Relaxed structures: CaTiO2F2

In CaTiO2F2, every Ti atom was replaced by Zr or Hf. Each began in the structure of CaTiO2F2, and the atoms and the lattice relaxed within its symmetry.

CaHfO2F2 (R3m), held on the lattice of CaTiO2F2, relaxed in PBEsol (Quantum ESPRESSO):
{"group": "R3m", "cell": {"a": 3.572, "c": 18.076}, "sites": [["Ca", "3a", 0, 0, 0.2538], ["F", "3a", 0, 0, 0.122], ["F", "3a", 0, 0, 0.8613], ["Hf", "3a", 0, 0, 0.7396], ["O", "3a", 0, 0, 0.3908], ["O", "3a", 0, 0, 0.6325]]}
